Relaxed structures: Cd4Zn6TeS3Se6

In Cd4Zn6TeS3Se6, every Zn atom was replaced by Mg, Mn or Hg. Each began in the structure of Cd4Zn6TeS3Se6, and the atoms and the lattice relaxed within its symmetry.

Cd4Mn6TeS3Se6 (Pm), held on the lattice of Cd4Zn6TeS3Se6, spin-polarized, relaxed in PBEsol (VASP):
{"group": "Pm", "cell": {"a": 7.064, "b": 4.091, "c": 16.906, "beta": 97.89}, "sites": [["Cd", "1a", 0.5974, 0, 0.8001], ["Cd", "1a", 0.8001, 0, 0.4072], ["Cd", "1b", 0.0962, 0.5, 0.792], ["Cd", "1b", 0.3046, 0.5, 0.401], ["Mn", "1a", 0.2031, 0, 0.6042], ["Mn", "1a", 0.4024, 0, 0.1913], ["Mn", "1a", 0.9653, 0, 0.0048], ["Mn", "1b", 0.5343, 0.5, 0.9976], ["Mn", "1b", 0.6981, 0.5, 0.6083], ["Mn", "1b", 0.9019, 0.5, 0.199], ["S", "1a", 0.2499, 0, 0.7429], ["S", "1a", 0.6432, 0, 0.9501], ["S", "1b", 0.7427, 0.5, 0.7474], ["Se", "1a", 0.0496, 0, 0.1515], ["Se", "1a", 0.4499, 0, 0.3382], ["Se", "1a", 0.8509, 0, 0.5617], ["Se", "1b", 0.3519, 0.5, 0.5559], ["Se", "1b", 0.5565, 0.5, 0.1456], ["Se", "1b", 0.9466, 0.5, 0.3451], ["Te", "1b", 0.1553, 0.5, 0.9558]]}
